Relaxed structures from a DFT study of Cu on Be's site in BeO (P63mc)

They can include metastable forms and reference structures, such as a clean host or a free molecule. Learned potentials proposed many of the starting structures, and made any amorphous part.

A periodic cell (Be51CuO52, charge +2, net moment 1 μB), relaxed in DD-RSH-CAM:
104
Lattice="6.7271 6.991 0 -2.6908 9.3213 0 4.0363 2.3303 8.741" pbc="T T T"
Be 0.012 6.209 0.014
Be 2.691 6.222 0.006
Be -1.273 8.468 0.032
Be 1.331 8.537 0.006
Be 0.105 10.837 0.025
Be 2.697 10.886 0.001
Be 1.353 13.174 0.001
Be 4.031 13.222 0
Be 1.479 3.964 0.057
Be 5.364 6.06 0.055
Be 3.885 8.613 0.068
Be 5.259 10.984 0.066
O 2.689 6.22 1.646
O 2.701 10.874 1.648
O 4.041 13.211 1.645
O 1.352 3.881 1.651
O 4.036 3.88 1.688
O 0.003 6.208 1.656
O 5.381 6.209 1.651
O -1.34 8.529 1.663
O 1.342 8.544 1.651
O 6.719 8.548 1.661
O 4.021 8.556 1.661
O 0.014 10.868 1.658
O 5.371 10.886 1.661
Be 2.667 3.076 2.161
Be 1.34 5.45 2.193
Be 4.026 5.47 2.156
Be 0.007 7.762 2.2
Be 2.672 7.772 2.199
Be 5.361 7.766 2.203
Be -1.322 10.073 2.198
Be 1.357 10.089 2.196
Be 4.029 10.105 2.215
Be 6.716 10.119 2.203
Be 2.731 12.408 2.15
Be 5.387 12.445 2.205
Be 4.05 14.753 2.201
O 2.692 3.11 3.829
O 1.34 5.441 3.825
O 4.031 5.436 3.826
O 0.002 7.767 3.84
O 2.688 7.767 3.833
O 5.376 7.765 3.83
O 8.073 7.767 3.833
O 1.35 10.097 3.836
O 4.032 10.101 3.842
O 6.723 10.102 3.829
O 2.688 12.43 3.825
O 5.379 12.434 3.84
O 4.037 14.754 3.836
Be 4.039 3.883 3.915
Be 1.326 3.901 4.349
Be 2.666 6.225 4.351
Be 5.4 6.216 4.353
Be 1.341 8.545 4.37
Be 4.03 8.547 4.368
Be 6.726 8.545 4.358
Be 0.005 10.856 4.353
Be 2.687 10.866 4.374
Be 5.372 10.881 4.371
Be 4.044 13.209 4.373
Be 6.722 13.213 4.371
Be 5.385 15.53 4.367
O 2.677 6.226 5.995
O 5.382 6.211 5.999
O 4.037 8.539 6.017
O 6.727 8.545 6.013
O 9.409 8.546 6.001
O 1.34 8.558 6.023
O 2.688 10.877 6.018
O 5.378 10.875 6.02
O 8.053 10.886 5.991
O 4.036 13.204 6.019
O 6.732 13.21 6.022
O 5.376 15.532 6.022
Be 4.021 5.548 6.485
Be 8.058 7.749 6.534
Be 2.678 7.794 6.534
Be 5.388 7.779 6.53
Be 1.344 10.105 6.543
Be 6.703 10.097 6.53
Be 9.311 10.058 6.482
Be 5.404 12.426 6.55
Be 8.066 12.439 6.53
Be 4.04 14.749 6.542
Be 6.727 14.763 6.546
O 3.991 3.907 6.606
Be 4.045 10.083 6.55
Be 2.805 12.362 6.612
O 6.728 5.415 8.219
O 4.025 5.818 8.153
O 8.059 7.734 8.212
O 2.676 7.798 8.202
O 5.398 7.77 8.2
O 9.075 9.929 8.155
O 4.068 10.042 8.206
O 6.709 10.09 8.2
O 2.958 12.274 8.213
O 5.452 12.418 8.206
O 8.094 12.429 8.21
O 6.732 14.764 8.214
O 8.073 17.111 8.21
Cu 4.081 3.846 8.55

A periodic cell (Be51CuO52, charge -3), relaxed in r2SCAN:
104
Lattice="6.7271 6.991 0 -2.6908 9.3213 0 4.0363 2.3303 8.741" pbc="T T T"
Cu 0.124 1.494 0.004
Be 1.313 3.843 0
Be 0.019 6.192 0.012
Be -0.438 10.94 0.048
Be 2.721 10.863 0.005
O 1.343 3.891 1.685
O 4.032 3.876 1.657
O 0.005 6.2 1.673
O 2.696 6.214 1.667
O 5.368 6.217 1.664
O -1.328 8.507 1.662
O 1.343 8.537 1.661
O 4.023 8.544 1.659
Be -1.489 10.187 1.685
O 0.045 10.887 1.689
O 2.719 10.877 1.669
O 5.387 10.889 1.656
O 4.03 13.22 1.652
Be 2.682 3.079 2.2
Be 1.35 5.437 2.192
Be 4.036 5.426 2.183
Be -0.01 7.783 2.185
Be 2.676 7.775 2.181
Be 1.327 10.095 2.161
Be 4.055 10.093 2.183
Be 2.689 12.427 2.175
Be 5.382 12.438 2.18
Be 4.05 14.796 2.175
Be 5.319 7.748 2.267
O 6.646 8.576 2.319
Be 6.721 10.147 2.262
O 4.022 5.416 3.838
O 1.352 5.458 3.84
O -0.003 7.757 3.846
O 2.669 7.777 3.839
O 1.346 10.083 3.815
O 4.058 10.086 3.826
O 2.691 12.426 3.817
O 5.38 12.443 3.817
O 4.028 14.784 3.814
O 2.684 3.11 3.854
O 5.261 7.705 3.928
O 6.726 10.223 3.928
O 8.11 7.741 4.026
Be 6.748 8.528 3.962
Be 2.687 10.839 4.319
Be 4.056 13.239 4.321
Be 1.348 3.908 4.41
Be 4.027 3.871 4.375
Be 2.684 6.226 4.365
Be 5.37 6.2 4.399
Be 1.325 8.547 4.367
Be 4.014 8.541 4.424
Be -0.022 10.853 4.381
Be 5.374 10.898 4.419
Be 6.723 13.211 4.384
Be 5.381 15.564 4.391
O 2.671 10.8 5.905
O 4.091 13.262 5.9
O 4.053 3.881 6.01
O 2.675 6.231 5.987
O 5.399 6.207 6.014
O 1.332 8.537 6.019
O 9.439 8.548 6.03
O 5.356 10.88 6.042
O 8.073 10.899 6.029
O 6.737 13.207 6.018
O 4.019 8.54 6.053
O 6.715 8.554 6.121
O 5.39 15.517 6.056
Be 2.789 12.379 6.403
Be 4.039 5.467 6.541
Be 8.05 7.78 6.535
Be 1.344 10.103 6.54
Be 2.682 3.098 6.559
Be 2.683 7.775 6.573
Be 5.408 7.778 6.571
Be 4.019 10.115 6.61
Be 6.714 10.074 6.567
Be 5.356 12.424 6.635
Be 8.072 12.435 6.568
Be 4.044 14.747 6.552
Be 6.72 14.749 6.572
O 3.275 12.112 7.784
O 3.991 5.69 8.088
O 9.226 10.018 8.129
O 6.716 5.435 8.189
O 8.077 7.725 8.23
O 2.657 7.806 8.219
O 5.402 7.755 8.242
O 4.083 9.993 8.233
O 6.712 10.083 8.232
O 5.583 12.378 8.201
O 8.119 12.439 8.211
O 6.74 14.761 8.221
O 8.073 17.1 8.183
Be 6.735 8.533 8.724
Be 9.421 8.57 8.73
Be 5.377 10.889 8.721
Be 8.05 10.868 8.729
Be 2.668 10.998 8.709
Be 9.42 13.236 8.73
Be 5.365 15.504 8.733
Be 8.071 15.572 8.736

A periodic cell (Be51CuO52, charge -2, atomic moments summing to 0.6 μB), relaxed in r2SCAN:
104
Lattice="6.7271 6.991 0 -2.6908 9.3213 0 4.0363 2.3303 8.741" pbc="T T T"
Be 1.304 3.819 0.001
Be -0.045 10.867 0.003
Be 4.023 13.228 0.004
Cu 0.032 1.679 0.09
O 1.385 3.924 1.68
O 4.034 3.871 1.65
O 0.002 6.214 1.652
O 2.702 6.23 1.651
O 5.364 6.198 1.656
O -1.332 8.526 1.653
O 1.343 8.543 1.653
O 4.032 8.545 1.663
O 0.012 10.861 1.675
O 2.697 10.873 1.654
O 5.357 10.913 1.668
O 4.025 13.218 1.659
Be 6.737 10.031 2.045
Be 2.679 3.098 2.188
Be 1.351 5.443 2.178
Be 4.029 5.426 2.178
Be 0.002 7.758 2.18
Be 2.693 7.777 2.177
O 6.722 8.44 2.157
Be -1.325 10.066 2.249
Be 1.352 10.096 2.182
Be 4.055 10.097 2.184
Be 2.69 12.427 2.179
Be 5.381 12.434 2.184
Be 4.035 14.773 2.177
Be 5.354 7.739 2.251
O 2.691 3.094 3.842
O 1.341 5.448 3.822
O 4.026 5.42 3.827
O 0.005 7.751 3.839
O 2.672 7.777 3.826
O 1.365 10.09 3.832
O 4.044 10.091 3.841
O 2.694 12.425 3.829
O 5.379 12.438 3.836
O 4.043 14.764 3.824
O 5.297 7.728 3.911
O 8.15 7.718 3.917
O 6.724 10.146 3.879
Be 2.672 6.221 4.341
Be 6.725 8.546 4.25
Be 1.33 3.887 4.361
Be 4.029 3.874 4.373
Be 5.379 6.204 4.371
Be 1.341 8.541 4.372
Be 4.015 8.536 4.401
Be 0.022 10.862 4.391
Be 2.703 10.864 4.362
Be 5.396 10.875 4.374
Be 4.042 13.21 4.361
Be 6.729 13.196 4.37
Be 5.396 15.521 4.396
O 2.646 6.238 5.946
O 4.038 3.886 6.008
O 5.426 6.211 5.968
O 1.336 8.545 6.018
O 4.026 8.537 6.041
O 6.734 8.546 6.011
O 9.434 8.533 6.013
O 2.69 10.848 5.989
O 5.369 10.88 6.032
O 8.067 10.891 6.002
O 4.05 13.21 5.989
O 6.72 13.207 6.018
O 5.392 15.519 6.031
Be 4.032 5.498 6.479
Be 8.068 7.77 6.547
Be 6.73 10.093 6.548
Be 2.712 12.411 6.541
Be 8.075 12.43 6.541
Be 2.675 3.102 6.559
Be 2.684 7.762 6.579
Be 5.4 7.758 6.564
Be 1.347 10.1 6.559
Be 4.035 10.091 6.57
Be 5.376 12.43 6.569
Be 4.036 14.751 6.551
Be 6.728 14.755 6.566
O 4.011 5.865 7.952
O 9.233 9.977 8.118
O 2.899 12.273 8.088
O 6.738 5.427 8.186
O 8.059 7.728 8.204
O 2.639 7.834 8.217
O 5.426 7.809 8.21
O 4.057 10.059 8.212
O 6.706 10.117 8.206
O 5.417 12.436 8.214
O 8.071 12.443 8.185
O 6.725 14.759 8.212
O 8.062 17.097 8.204
Be 4.048 8.522 8.726
Be 9.397 8.548 8.728
Be 6.732 8.557 8.726
Be 2.709 10.863 8.727
Be 5.38 10.877 8.73
Be 8.099 10.877 8.732
Be 6.739 13.201 8.736
Be 9.438 13.198 8.733
Be 5.364 15.522 8.732
